Relaxed structures: WSe2

Biaxial strain was applied to WSe2 in the (0001) plane. Positive strain is tensile. The atoms and the rest of the lattice relaxed, so that the only stress is the imposed one.

WSe2 (P63/mmc), -0.75% biaxial strain in the (0001) plane, relaxed in rev-vdW-DF2 (VASP):
{"group": "P6_3/mmc", "cell": {"a": 3.278, "c": 13.138}, "sites": [["Se", "4f", "1/3", "2/3", 0.6209], ["W", "2c", "1/3", "2/3", 0.25]]}

WSe2 (P63/mmc), +0.75% biaxial strain in the (0001) plane, relaxed in rev-vdW-DF2 (VASP):
{"group": "P6_3/mmc", "cell": {"a": 3.327, "c": 13.048}, "sites": [["Se", "4f", "1/3", "2/3", 0.6214], ["W", "2c", "1/3", "2/3", 0.25]]}

WSe2 (P63/mmc), +1.5% biaxial strain in the (0001) plane, relaxed in rev-vdW-DF2 (VASP):
{"group": "P6_3/mmc", "cell": {"a": 3.352, "c": 13.006}, "sites": [["Se", "4f", "1/3", "2/3", 0.6217], ["W", "2c", "1/3", "2/3", 0.25]]}

WSe2 (P63/mmc), +1.5% biaxial strain in the (0001) plane, other dimensions held, relaxed in rev-vdW-DF2 (VASP):
{"group": "P6_3/mmc", "cell": {"a": 3.352, "c": 13.095}, "sites": [["Se", "4f", "1/3", "2/3", 0.6225], ["W", "2c", "1/3", "2/3", 0.25]]}
